YScSi3Ge3 (C2/m)

YScSi3Ge3 was derived from YGe3 (Cmcm) by making a 2 + 2 superlattice of Ge and Si (001) planes, then replacing 50% of the Y by Sc in an ordered pattern.

We optimised the atoms and lattice with plane-wave r2SCAN, keeping the symmetry. For comparison we relaxed it with PBEsol and the machine-learned potential PET-OMat-S.

Computing times, on virtual CPUs of a shared AMD EPYC server
Method | k-points | One run
r2SCAN | 8×4×8 | 1.8 min on 2 CPUs
PBEsol | 8×4×8 | 2 min on 1 CPU
r2SCAN+SOC | 8×4×8 | 1.8 min on 8 CPUs
HSE06 | 8×4×8 | 76 s on 16 CPUs
PET-OMat-S | n/a | under 1 s on 1 CPU
One run is the wall time to compute the 16-atom cell from scratch, at fixed geometry with those k-points, plus any analysis of its bands, orbitals and charges, which differs between methods.

r2SCAN: This metal's shear constants change too much with the k-mesh or smearing to give. The density of states is a broadened average over interpolated bands, and can be 20% or more from the value at the Fermi level itself. The k-mesh alone can make changes of about 3% in the density of states, so its trend here is hardly resolved.

data_YScSi3Ge3
_symmetry_space_group_name_H-M 'C2/m'
_symmetry_Int_Tables_number 12
_cell_length_a 20.482
_cell_length_b 3.869
_cell_length_c 7.582
_cell_angle_alpha 90
_cell_angle_beta 90.07
_cell_angle_gamma 90
loop_
_atom_site_label
_atom_site_fract_x
_atom_site_fract_y
_atom_site_fract_z
Si1 0.466 0 0.1306
Ge1 0.5405 0 0.3819
Si2 0.6923 0 0.1127
Ge2 0.3126 0 0.3668
Si3 0.8074 0 0.1221
Ge3 0.1915 0 0.3736
Y1 0.0839 0 0.1209
Sc1 0.0843 0 0.6306

Property | r2SCAN | PBEsol | PET-OMat-S
Formation energy (eV/atom) | −0.364 | −0.454 | −0.353
Volume per atom (Å³) | 18.78 | 18.17 | 18.95
Bulk modulus (GPa) | 88 | 91 | 79
Density of states within 0.4 eV of E_F (states/eV per atom) | 0.33 | 0.36 | n/a

It has no band gap in r2SCAN. It has none in HSE06 either.

At 0 K, PBEsol finds no imaginary vibration at the zone centre. Its r2SCAN energy of mixing from Y2Si3Ge3 and Sc2Si3Ge3 in the C2/m structure is +17 meV/atom.